Crystal record: CaPtZn2 (R3m)

The starting structure is a calculated one from the Alexandria database (agm003173892).

r2SCAN: meta-GGA DFT (VASP), gave the structure
PBEsol: plane-wave DFT (VASP), relaxed for itself
PET-OMat-S: machine-learned potential, relaxed for itself

Computing times, on virtual CPUs of a shared Intel Xeon server
Method | k-points | One run
r2SCAN (VASP) | 11×11×11 | not given
r2SCAN (GPAW) | 11×11×11 | 7.4 min on 8 CPUs
PBEsol (VASP) | 11×11×11 | not given
MVS (VASP) | 11×11×11 | not given
PET-OMat-S | n/a | under 1 s on 1 CPU
One run is the wall time to compute the 4-atom cell from scratch, at fixed geometry with those k-points, plus any analysis of its bands, orbitals and charges, which differs between methods.

The Fermi velocity is from interpolated bands, which at times puts it 10 to 20% too low. The density of states is a broadened average over interpolated bands, and can be 20% or more from the value at the Fermi level itself.

The crystal is trigonal (R3m). Its primitive cell in extended XYZ format, in Å:
4
Lattice="4.3699 0 0 -2.1849 -3.7844 0 0 2.5229 -5.0138" pbc="T T T"
Ca 0 0 -0.004
Zn 2.185 1.261 -2.899
Zn 2.185 -1.261 -2.111
Pt 0 0 -2.925

At 0 K, local-orbital PBEsol in the program SIESTA finds no imaginary vibration at the zone centre.

Property | r2SCAN | PBEsol | PET-OMat-S
Formation energy (eV/atom) | −0.609 | −0.519 | −0.567
Volume per atom (Å³) | 20.73 | 20.22 | 21.09
Bulk modulus (GPa) | n/a | n/a | 59
Density of states at E_F (states/eV per atom) | 0.44 | 0.45 | n/a
Shear modulus (GPa) | n/a | n/a | 21
Debye temperature from elasticity (K) | n/a | n/a | 206
Highest phonon at Γ (cm⁻¹) | n/a | n/a | 202
Mean Fermi velocity (10⁵ m/s) | 6.8 | 6.5 | n/a

It has no band gap in r2SCAN.